NaCuBi2O2Se2 (P-4m2)

NaCuBi2O2Se2 was derived from AgCuBi2O2Se2 (P-4m2) by replacing Ag by Na.

The geometry is from HSE06 (VASP, 520 eV cutoff) under symmetry constraints. Values from r2SCAN (VASP), the machine-learned potential MACE-MPA-0 and LAK (VASP) follow a separate relaxation.

Computing times, on virtual CPUs of a shared Intel Xeon server
Method | k-points | One run
HSE06 (VASP) | 4×4×2 | 4.5 min on 8 CPUs
r2SCAN (VASP) | 6×6×3 | 4.2 min on 1 CPU
LAK (VASP) | 6×6×3 | 4.2 min on 2 CPUs
TASK (VASP) | 6×6×3 | 3.7 min on 1 CPU
sX-LDA (VASP) | 4×4×2 | 2.8 min on 12 CPUs
MACE-MPA-0 | n/a | under 1 s on 1 CPU
One run is the wall time to compute the 8-atom cell from scratch, at fixed geometry with those k-points, plus any analysis of its bands, orbitals and charges, which differs between methods. Semilocal runs correct the energies, forces and stresses of HSE06 (VASP) for a coarse k-mesh, and a single run's time leaves them out.

A machine-learned potential finds that this structure, once disturbed, distorts and gains at least 70 meV per atom. Spin-orbit coupling is left out of the properties listed below, though the crystal holds Bi. The HSE06 k-mesh is coarse, which can put its gap about 0.05 eV off.

The crystal is tetragonal (P-4m2). Its primitive cell in POSCAR format:
NaCuBi2O2Se2
1.0
4.0031 0 0
0 4.0031 0
0 0 9.2227
O Cu Se Na Bi
2 1 2 1 2
Direct
0.5 0.5 0.5
0 0 0.5
0.5 0.5 0
0 0.5 0.8111
0.5 0 0.1889
0 0 0
0 0.5 0.3689
0.5 0 0.6311

Bi has 4 O at 2.34 Å.

Property | HSE06 | r2SCAN | MACE-MPA-0 | LAK
Band gap (eV) | 1.47 | 0.81 | n/a | 0.78
Formation energy (eV/atom) | −0.785 | −0.856 | −0.830 | −0.853
Volume per atom (Å³) | 18.47 | 18.49 | 18.94 | 19.45
Harmonic-mean electron mass (m_e) | 0.287 | 0.313 | n/a | 0.281
Highest TO phonon at Γ (cm⁻¹) | n/a | n/a | 393 | n/a

In HSE06 the gap is indirect; the conduction edge is mainly Bi p. Local-orbital AM05 in the program SIESTA disagrees on the harmonic-mean electron mass, giving 0.133 m_e. PBEsol in the program VASP disagrees on the harmonic-mean electron mass, giving 0.150 m_e.

At 0 K, PBEsol in the program VASP finds a vibration that is very soft or unstable.